Relaxed structures: Ba4AsSe2I

In Ba4AsSe2I, a fraction x of the Ba atoms was replaced by Sr. Every composition used one cell of 8 atoms with 4 of these sites, and the atoms and the lattice relaxed.

Ba4AsSe2I (P2/m), relaxed in B3LYP (our DFT code):
{"group": "P2/m", "cell": {"a": 8.361, "b": 4.858, "c": 8.458, "beta": 108.67}, "sites": [["As", "1a", 0, 0, 0], ["Ba", "2m", 0.2656, 0, 0.7797], ["Ba", "2n", 0.2509, 0.5, 0.2332], ["I", "1f", 0, 0.5, 0.5], ["Se", "1e", 0.5, 0.5, 0], ["Se", "1g", 0.5, 0, 0.5]]}

Ba4AsSe2I (P2/m), relaxed in rev-vdW-DF2 (CP2K):
{"group": "P2/m", "cell": {"a": 8.267, "b": 4.803, "c": 8.371, "beta": 108.78}, "sites": [["As", "1a", 0, 0, 0], ["Ba", "2m", 0.2652, 0, 0.7772], ["Ba", "2n", 0.2518, 0.5, 0.2349], ["I", "1f", 0, 0.5, 0.5], ["Se", "1e", 0.5, 0.5, 0], ["Se", "1g", 0.5, 0, 0.5]]}

Ba3SrAsSe2I (Pm), relaxed in PBEsol (our DFT code):
{"group": "Pm", "cell": {"a": 8.024, "b": 4.656, "c": 8.104, "beta": 108.82}, "sites": [["As", "1a", 0.9985, 0, 0.0036], ["Ba", "1a", 0.2639, 0, 0.778], ["Ba", "1b", 0.2548, 0.5, 0.2405], ["Ba", "1b", 0.7481, 0.5, 0.7663], ["I", "1b", 0.9874, 0.5, 0.4895], ["Se", "1a", 0.508, 0, 0.4944], ["Se", "1b", 0.5068, 0.5, 0.0085], ["Sr", "1a", 0.7323, 0, 0.2192]]}

Ba3SrAsSe2I (Pm), relaxed in r2SCAN (our DFT code):
{"group": "Pm", "cell": {"a": 8.145, "b": 4.728, "c": 8.236, "beta": 108.77}, "sites": [["As", "1a", 0.9979, 0, 0.0039], ["Ba", "1a", 0.2635, 0, 0.78], ["Ba", "1b", 0.2544, 0.5, 0.2393], ["Ba", "1b", 0.7487, 0.5, 0.7671], ["I", "1b", 0.9875, 0.5, 0.4893], ["Se", "1a", 0.5076, 0, 0.4943], ["Se", "1b", 0.5076, 0.5, 0.0089], ["Sr", "1a", 0.7327, 0, 0.2172]]}

Ba3SrAsSe2I (Pm), relaxed in B3LYP (our DFT code):
{"group": "Pm", "cell": {"a": 8.253, "b": 4.793, "c": 8.359, "beta": 108.72}, "sites": [["As", "1a", 0.9976, 0, 0.0041], ["Ba", "1a", 0.2624, 0, 0.7829], ["Ba", "1b", 0.2548, 0.5, 0.2392], ["Ba", "1b", 0.7489, 0.5, 0.7673], ["I", "1b", 0.9884, 0.5, 0.4899], ["Se", "1a", 0.507, 0, 0.4945], ["Se", "1b", 0.5075, 0.5, 0.0085], ["Sr", "1a", 0.7335, 0, 0.2137]]}

Ba2Sr2AsSe2I (P2/m), relaxed in PBEsol (our DFT code):
{"group": "P2/m", "cell": {"a": 7.936, "b": 4.611, "c": 8.008, "beta": 108.73}, "sites": [["As", "1a", 0, 0, 0], ["Ba", "2m", 0.2676, 0, 0.7721], ["I", "1f", 0, 0.5, 0.5], ["Se", "1e", 0.5, 0.5, 0], ["Se", "1g", 0.5, 0, 0.5], ["Sr", "2n", 0.2472, 0.5, 0.2275]]}

Ba2Sr2AsSe2I (P2/m), relaxed in r2SCAN (our DFT code):
{"group": "P2/m", "cell": {"a": 8.048, "b": 4.68, "c": 8.127, "beta": 108.63}, "sites": [["As", "1a", 0, 0, 0], ["Ba", "2m", 0.2678, 0, 0.773], ["I", "1f", 0, 0.5, 0.5], ["Se", "1e", 0.5, 0.5, 0], ["Se", "1g", 0.5, 0, 0.5], ["Sr", "2n", 0.2462, 0.5, 0.2256]]}

Ba2Sr2AsSe2I (P2/m), relaxed in B3LYP (our DFT code):
{"group": "P2/m", "cell": {"a": 8.153, "b": 4.743, "c": 8.237, "beta": 108.45}, "sites": [["As", "1a", 0, 0, 0], ["Ba", "2m", 0.2688, 0, 0.7733], ["I", "1f", 0, 0.5, 0.5], ["Se", "1e", 0.5, 0.5, 0], ["Se", "1g", 0.5, 0, 0.5], ["Sr", "2n", 0.2442, 0.5, 0.2226]]}

Ba2Sr2AsSe2I (P2/m), relaxed in rev-vdW-DF2 (CP2K):
{"group": "P2/m", "cell": {"a": 8.065, "b": 4.686, "c": 8.153, "beta": 108.71}, "sites": [["As", "1a", 0, 0, 0], ["Ba", "2m", 0.2669, 0, 0.7729], ["I", "1f", 0, 0.5, 0.5], ["Se", "1e", 0.5, 0.5, 0], ["Se", "1g", 0.5, 0, 0.5], ["Sr", "2n", 0.2469, 0.5, 0.2269]]}

BaSr3AsSe2I (Pm), relaxed in PBEsol (our DFT code):
{"group": "Pm", "cell": {"a": 7.82, "b": 4.54, "c": 7.88, "beta": 108.74}, "sites": [["As", "1a", 0.9982, 0, 0.0047], ["Ba", "1a", 0.2657, 0, 0.7726], ["I", "1b", 0.9868, 0.5, 0.4891], ["Se", "1a", 0.5064, 0, 0.4954], ["Se", "1b", 0.5072, 0.5, 0.0085], ["Sr", "1a", 0.7313, 0, 0.2229], ["Sr", "1b", 0.2512, 0.5, 0.2333], ["Sr", "1b", 0.7532, 0.5, 0.7735]]}

BaSr3AsSe2I (Pm), relaxed in r2SCAN (our DFT code):
{"group": "Pm", "cell": {"a": 7.926, "b": 4.604, "c": 7.994, "beta": 108.66}, "sites": [["As", "1a", 0.9978, 0, 0.0047], ["Ba", "1a", 0.2659, 0, 0.7737], ["I", "1b", 0.9867, 0.5, 0.489], ["Se", "1a", 0.506, 0, 0.4949], ["Se", "1b", 0.5078, 0.5, 0.009], ["Sr", "1a", 0.7312, 0, 0.2219], ["Sr", "1b", 0.2504, 0.5, 0.2318], ["Sr", "1b", 0.7541, 0.5, 0.775]]}

BaSr3AsSe2I (Pm), relaxed in B3LYP (our DFT code):
{"group": "Pm", "cell": {"a": 8.026, "b": 4.667, "c": 8.101, "beta": 108.5}, "sites": [["As", "1a", 0.9976, 0, 0.0047], ["Ba", "1a", 0.2663, 0, 0.7746], ["I", "1b", 0.9871, 0.5, 0.4894], ["Se", "1a", 0.5052, 0, 0.4945], ["Se", "1b", 0.5077, 0.5, 0.0086], ["Sr", "1a", 0.7305, 0, 0.2206], ["Sr", "1b", 0.2495, 0.5, 0.2301], ["Sr", "1b", 0.756, 0.5, 0.7775]]}

Sr4AsSe2I (P2/m), relaxed in PBEsol (our DFT code):
{"group": "P2/m", "cell": {"a": 7.711, "b": 4.478, "c": 7.768, "beta": 108.78}, "sites": [["As", "1a", 0, 0, 0], ["I", "1f", 0, 0.5, 0.5], ["Se", "1e", 0.5, 0.5, 0], ["Se", "1g", 0.5, 0, 0.5], ["Sr", "2m", 0.267, 0, 0.7782], ["Sr", "2n", 0.2504, 0.5, 0.2319]]}

Sr4AsSe2I (P2/m), relaxed in r2SCAN (our DFT code):
{"group": "P2/m", "cell": {"a": 7.812, "b": 4.538, "c": 7.875, "beta": 108.74}, "sites": [["As", "1a", 0, 0, 0], ["I", "1f", 0, 0.5, 0.5], ["Se", "1e", 0.5, 0.5, 0], ["Se", "1g", 0.5, 0, 0.5], ["Sr", "2m", 0.2669, 0, 0.7795], ["Sr", "2n", 0.2497, 0.5, 0.2308]]}

Sr4AsSe2I (P2/m), relaxed in B3LYP (our DFT code):
{"group": "P2/m", "cell": {"a": 7.908, "b": 4.597, "c": 7.982, "beta": 108.62}, "sites": [["As", "1a", 0, 0, 0], ["I", "1f", 0, 0.5, 0.5], ["Se", "1e", 0.5, 0.5, 0], ["Se", "1g", 0.5, 0, 0.5], ["Sr", "2m", 0.2669, 0, 0.7814], ["Sr", "2n", 0.2489, 0.5, 0.2296]]}
